Relaxed structures: ScNbCo2Sb2

One point defect at a time was put into ScNbCo2Sb2: Co-on-Sc antisite; Sc-on-Nb antisite; Nb-on-Sb antisite (4-fold site). The perfect cell has 24 atoms. Its lattice was held, and the atoms relaxed.

ScNbCo2Sb2 (Pmn21), relaxed in r2SCAN:
{"group": "Pmn2_1", "cell": {"a": 4.23, "b": 8.452, "c": 5.98}, "sites": [["Co", "2a", 0, 0.3851, 0.2719], ["Co", "2a", 0, 0.8599, 0.2422], ["Nb", "2a", 0, 0.6253, 0.0162], ["Sb", "2a", 0, 0.1229, 0.4988], ["Sb", "2a", 0, 0.6274, 0.5178], ["Sc", "2a", 0, 0.124, 0.999]]}

A neutral Co-on-Sc antisite in ScNbCo2Sb2 (Pmn21), 24-atom cell, spin-polarized, relaxed in r2SCAN:
24
Lattice="-4.2299 0 -5.9801 4.2299 0 -5.9801 0 -8.4525 0" pbc="T T T"
Sb 0 -3.145 -9.063
Sb 0 -7.42 -8.983
Sc -2.112 -1.048 -8.964
Sc 2.112 -1.048 -8.964
Co 0 -5.201 -7.606
Co 0 -1.181 -7.425
Sb -2.159 -5.336 -6.094
Sb 2.159 -5.336 -6.094
Nb 0 -3.176 -6.071
Sc 0 -7.395 -5.976
Sb -2.129 -1.015 -5.969
Sb 2.129 -1.015 -5.969
Co -2.121 -3.26 -4.612
Co 2.121 -3.26 -4.612
Co -2.169 -7.282 -4.469
Co 2.169 -7.282 -4.469
Nb -2.131 -5.283 -3.092
Nb 2.131 -5.283 -3.092
Sb 0 -3.149 -3.085
Sb 0 -7.395 -2.957
Co 0 -5.209 -1.624
Co 0 -1.097 -1.423
Nb 0 -3.158 -0.082
Co 0 -7.456 -0.009

A neutral Co-on-Sc antisite in ScNbCo2Sb2 (Pmn21), 24-atom cell, spin-polarized, relaxed in PBEsol:
24
Lattice="-4.1999 0 -5.9394 4.1999 0 -5.9394 0 -8.3949 0" pbc="T T T"
Co 0 -7.381 -11.87
Sb 0 -3.125 -9.001
Sb 0 -7.368 -8.933
Co 0 -5.173 -7.548
Co 0 -1.158 -7.38
Sb -2.148 -5.304 -6.049
Sb 2.148 -5.304 -6.049
Nb 0 -3.153 -6.025
Sc 0 -7.344 -5.936
Sb -2.125 -0.998 -5.932
Sb 2.125 -0.998 -5.932
Co -2.103 -3.232 -4.58
Co 2.103 -3.232 -4.58
Co -2.143 -7.243 -4.445
Co 2.143 -7.243 -4.445
Nb -2.109 -5.249 -3.066
Nb 2.109 -5.249 -3.066
Sb 0 -3.126 -3.062
Sc -2.1 -1.044 -2.969
Sc 2.1 -1.044 -2.969
Sb 0 -7.353 -2.924
Co 0 -5.178 -1.609
Co 0 -1.104 -1.428
Nb 0 -3.136 -0.081

A neutral Sc-on-Nb antisite in ScNbCo2Sb2 (Pmn21), 24-atom cell, spin-polarized, relaxed in r2SCAN:
24
Lattice="-4.2299 0 -5.9801 4.2299 0 -5.9801 0 -8.4525 0" pbc="T T T"
Sb 0 -7.416 -9.005
Sb 0 -3.142 -9.024
Co 0 -5.278 -7.659
Co 0 -1.057 -7.501
Sb -2.114 -5.29 -6.087
Sb 2.114 -5.29 -6.087
Sc 0 -3.171 -6.052
Sc 0 -7.38 -5.999
Sb -2.113 -1.045 -5.971
Sb 2.113 -1.045 -5.971
Co -2.191 -3.263 -4.552
Co 2.191 -3.263 -4.552
Co -2.113 -7.289 -4.456
Co 2.113 -7.289 -4.456
Nb -2.124 -5.277 -3.083
Nb 2.124 -5.277 -3.083
Sb 0 -3.17 -3.083
Sb 0 -7.403 -2.989
Sc -2.096 -1.068 -2.994
Sc 2.096 -1.068 -2.994
Co 0 -5.207 -1.611
Co 0 -1.171 -1.447
Nb 0 -3.176 -0.063
Sc 0 -7.395 -0.024

A neutral Sc-on-Nb antisite in ScNbCo2Sb2 (Pmn21), 24-atom cell, spin-polarized, relaxed in PBEsol (doubtful):
24
Lattice="-4.1999 0 -5.9394 4.1999 0 -5.9394 0 -8.3949 0" pbc="T T T"
Sb 0 -3.123 -8.961
Sb 0 -7.368 -8.945
Co 0 -5.242 -7.597
Co 0 -1.047 -7.446
Sc 0 -7.33 -5.958
Sb -2.099 -5.254 -6.044
Sb 2.099 -5.254 -6.044
Sc 0 -3.151 -6.01
Sb -2.099 -1.039 -5.928
Sb 2.099 -1.039 -5.928
Co -2.171 -3.235 -4.519
Co 2.171 -3.235 -4.519
Co -2.096 -7.247 -4.434
Co 2.096 -7.247 -4.434
Nb -2.104 -5.244 -3.058
Nb 2.104 -5.244 -3.058
Sb 0 -3.143 -3.064
Sb 0 -7.358 -2.97
Sc -2.086 -1.058 -2.974
Sc 2.086 -1.058 -2.974
Co 0 -5.174 -1.6
Co 0 -1.151 -1.446
Nb 0 -3.154 -0.062
Sc 0 -7.342 -0.028

A neutral Nb-on-Sb antisite (4-fold site) in ScNbCo2Sb2 (Pmn21), 24-atom cell, relaxed in r2SCAN:
24
Lattice="-4.2299 0 -5.9801 4.2299 0 -5.9801 0 -8.4525 0" pbc="T T T"
Nb 0 -3.153 -9.069
Sb 0 -7.406 -8.979
Co 0 -5.083 -7.682
Co 0 -1.293 -7.511
Sb -2.118 -5.291 -6.08
Sb 2.118 -5.291 -6.08
Nb 0 -3.164 -6.079
Sc 0 -7.414 -5.967
Sb -2.123 -1.054 -5.956
Sb 2.123 -1.054 -5.956
Co -2.102 -7.276 -4.461
Co 2.102 -7.276 -4.461
Co -2.229 -3.258 -4.534
Co 2.229 -3.258 -4.534
Nb -2.091 -5.298 -3.086
Nb 2.091 -5.298 -3.086
Sb 0 -3.148 -3.099
Sb 0 -7.415 -2.986
Sc -2.092 -1.027 -2.973
Sc 2.092 -1.027 -2.973
Co 0 -5.202 -1.627
Co 0 -1.167 -1.443
Nb 0 -3.174 -0.116
Sc 0 -7.4 -0.005

A neutral Nb-on-Sb antisite (4-fold site) in ScNbCo2Sb2 (Pmn21), 24-atom cell, relaxed in PBEsol:
24
Lattice="-4.1999 0 -5.9394 4.1999 0 -5.9394 0 -8.3949 0" pbc="T T T"
Nb 0 -3.129 -9.003
Sb 0 -7.358 -8.92
Co 0 -5.053 -7.623
Co 0 -1.274 -7.464
Sb -2.103 -5.255 -6.037
Sb 2.103 -5.255 -6.037
Nb 0 -3.143 -6.025
Sc 0 -7.362 -5.934
Sb -2.107 -1.045 -5.918
Sb 2.107 -1.045 -5.918
Co -2.214 -3.232 -4.497
Co 2.214 -3.232 -4.497
Co -2.087 -7.236 -4.438
Co 2.087 -7.236 -4.438
Nb -2.074 -5.264 -3.059
Nb 2.074 -5.264 -3.059
Sb 0 -3.124 -3.075
Sb 0 -7.369 -2.968
Sc -2.076 -1.02 -2.958
Sc 2.076 -1.02 -2.958
Co 0 -5.171 -1.612
Co 0 -1.149 -1.441
Nb 0 -3.151 -0.111
Sc 0 -7.35 -0.01
